Relaxed structures: RuFeSi

Films of RuFeSi with (100) faces were cut to different thicknesses. Each has the bulk's composition, and bare surfaces. Indices refer to the conventional cell of the ordered crystal (Cmcm). The in-plane lattice was held at the bulk's, and all atoms relaxed.

The (100) surface of RuFeSi (Cmcm), 3.8 Å film, spin-polarized, relaxed in PBEsol:
12
Lattice="8.1456 0 0 0 4.6481 0 0 0 14.9014" pbc="T T F"
Si 2.037 1.162 6.057
Si 6.109 3.486 6.057
Ru 6.109 1.162 6.517
Ru 2.037 3.486 6.517
Fe 0 0 7.451
Fe 4.073 0 7.451
Fe 0 2.324 7.451
Fe 4.073 2.324 7.451
Ru 2.036 1.162 8.385
Ru 6.109 3.486 8.385
Si 6.11 1.162 8.844
Si 2.036 3.486 8.844

The (100) surface of RuFeSi (Cmcm), 5.7 Å film, spin-polarized, relaxed in PBEsol:
18
Lattice="8.1456 0 0 0 4.6481 0 0 0 16.8028" pbc="T T F"
Si 1.015 1.162 6.388
Si 7.13 3.486 6.388
Fe 4.073 0 6.47
Fe 4.073 2.324 6.47
Ru 6.549 1.162 6.689
Ru 1.596 3.486 6.689
Fe 0 0 8.401
Ru 2.421 1.162 8.401
Si 4.944 1.162 8.401
Fe 0 2.324 8.401
Si 3.202 3.486 8.401
Ru 5.724 3.486 8.401
Ru 6.549 1.162 10.113
Ru 1.596 3.486 10.113
Fe 4.073 0 10.333
Fe 4.073 2.324 10.333
Si 1.015 1.162 10.415
Si 7.13 3.486 10.415

The (100) surface of RuFeSi (Cmcm), 7.6 Å film, spin-polarized, relaxed in PBEsol:
24
Lattice="8.1456 0 0 0 4.6481 0 0 0 18.7042" pbc="T T F"
Si 1.742 1.162 6.21
Si 6.403 3.486 6.21
Fe 4.073 0 6.495
Fe 4.073 2.324 6.495
Ru 6.359 1.162 6.762
Ru 1.787 3.486 6.762
Fe 0 0 8.057
Fe 0 2.324 8.057
Ru 2.427 1.162 8.505
Si 4.826 1.162 8.547
Si 3.32 3.486 8.547
Ru 5.719 3.486 8.505
Si 0.753 1.162 10.157
Ru 6.499 1.162 10.2
Ru 1.646 3.486 10.2
Si 7.393 3.486 10.157
Fe 4.073 0 10.648
Fe 4.073 2.324 10.648
Ru 2.286 1.162 11.942
Ru 5.86 3.486 11.942
Fe 0 0 12.209
Fe 0 2.324 12.209
Si 5.815 1.162 12.495
Si 2.33 3.486 12.495
